Relaxed structures: LaNiSi

Biaxial strain was applied to LaNiSi in the (001) plane. Positive strain is tensile. Indices refer to the conventional cell of the ordered crystal (I41md). The atoms and the rest of the lattice relaxed, so that the only stress is the imposed one.

LaNiSi (I41md), relaxed in r2SCAN (VASP):
{"group": "I4_1md", "cell": {"a": 4.188, "c": 13.949}, "sites": [["La", "4a", 0, 0, 0.4979], ["Ni", "4a", 0, 0, 0.0877], ["Si", "4a", 0, 0, 0.9182]]}

LaNiSi (I41md), relaxed in WC (SIESTA):
{"group": "I4_1md", "cell": {"a": 4.141, "c": 13.788}, "sites": [["La", "4a", 0, 0, 0.4979], ["Ni", "4a", 0, 0, 0.0878], ["Si", "4a", 0, 0, 0.918]]}

LaNiSi (I41md), -1.5% biaxial strain in the (001) plane, relaxed in r2SCAN (VASP):
{"group": "I4_1md", "cell": {"a": 4.126, "c": 14.145}, "sites": [["La", "4a", 0, 0, 0.4992], ["Ni", "4a", 0, 0, 0.0864], ["Si", "4a", 0, 0, 0.9181]]}

LaNiSi (I41md), -1.5% biaxial strain in the (001) plane, relaxed in PBEsol (VASP):
{"group": "I4_1md", "cell": {"a": 4.079, "c": 14.006}, "sites": [["La", "4a", 0, 0, 0.4994], ["Ni", "4a", 0, 0, 0.0862], ["Si", "4a", 0, 0, 0.9181]]}

LaNiSi (I41md), -1.5% biaxial strain in the (001) plane, relaxed in WC (SIESTA):
{"group": "I4_1md", "cell": {"a": 4.079, "c": 13.98}, "sites": [["La", "4a", 0, 0, 0.4992], ["Ni", "4a", 0, 0, 0.0865], ["Si", "4a", 0, 0, 0.9181]]}

LaNiSi (I41md), -3% biaxial strain in the (001) plane, relaxed in r2SCAN (VASP):
{"group": "I4_1md", "cell": {"a": 4.063, "c": 14.358}, "sites": [["La", "4a", 0, 0, 0.5008], ["Ni", "4a", 0, 0, 0.085], ["Si", "4a", 0, 0, 0.918]]}

LaNiSi (I41md), -3% biaxial strain in the (001) plane, relaxed in PBEsol (VASP):
{"group": "I4_1md", "cell": {"a": 4.017, "c": 14.246}, "sites": [["La", "4a", 0, 0, 0.5011], ["Ni", "4a", 0, 0, 0.0846], ["Si", "4a", 0, 0, 0.9181]]}

LaNiSi (I41md), -3% biaxial strain in the (001) plane, relaxed in WC (SIESTA):
{"group": "I4_1md", "cell": {"a": 4.017, "c": 14.216}, "sites": [["La", "4a", 0, 0, 0.5009], ["Ni", "4a", 0, 0, 0.0848], ["Si", "4a", 0, 0, 0.9181]]}

LaNiSi (I41md), -4.5% biaxial strain in the (001) plane, relaxed in r2SCAN (VASP):
{"group": "I4_1md", "cell": {"a": 4.0, "c": 14.626}, "sites": [["La", "4a", 0, 0, 0.5028], ["Ni", "4a", 0, 0, 0.083], ["Si", "4a", 0, 0, 0.9179]]}

LaNiSi (I41md), -4.5% biaxial strain in the (001) plane, relaxed in PBEsol (VASP):
{"group": "I4_1md", "cell": {"a": 3.955, "c": 14.545}, "sites": [["La", "4a", 0, 0, 0.5033], ["Ni", "4a", 0, 0, 0.0824], ["Si", "4a", 0, 0, 0.918]]}

LaNiSi (I41md), -4.5% biaxial strain in the (001) plane, relaxed in WC (SIESTA):
{"group": "I4_1md", "cell": {"a": 3.955, "c": 14.497}, "sites": [["La", "4a", 0, 0, 0.5031], ["Ni", "4a", 0, 0, 0.0826], ["Si", "4a", 0, 0, 0.918]]}

LaNiSi (I41md), -4.5% biaxial strain in the (001) plane, other dimensions held, relaxed in r2SCAN (VASP):
{"group": "I4_1md", "cell": {"a": 4.0, "c": 13.948}, "sites": [["La", "4a", 0, 0, 0.5002], ["Ni", "4a", 0, 0, 0.0854], ["Si", "4a", 0, 0, 0.9181]]}

LaNiSi (I41md), -4.5% biaxial strain in the (001) plane, other dimensions held, relaxed in PBEsol (VASP):
{"group": "I4_1md", "cell": {"a": 3.955, "c": 13.803}, "sites": [["La", "4a", 0, 0, 0.5004], ["Ni", "4a", 0, 0, 0.0852], ["Si", "4a", 0, 0, 0.9181]]}

LaNiSi (I41md), -4.5% biaxial strain in the (001) plane, other dimensions held, relaxed in WC (SIESTA):
{"group": "I4_1md", "cell": {"a": 3.955, "c": 13.786}, "sites": [["La", "4a", 0, 0, 0.5002], ["Ni", "4a", 0, 0, 0.0854], ["Si", "4a", 0, 0, 0.9181]]}
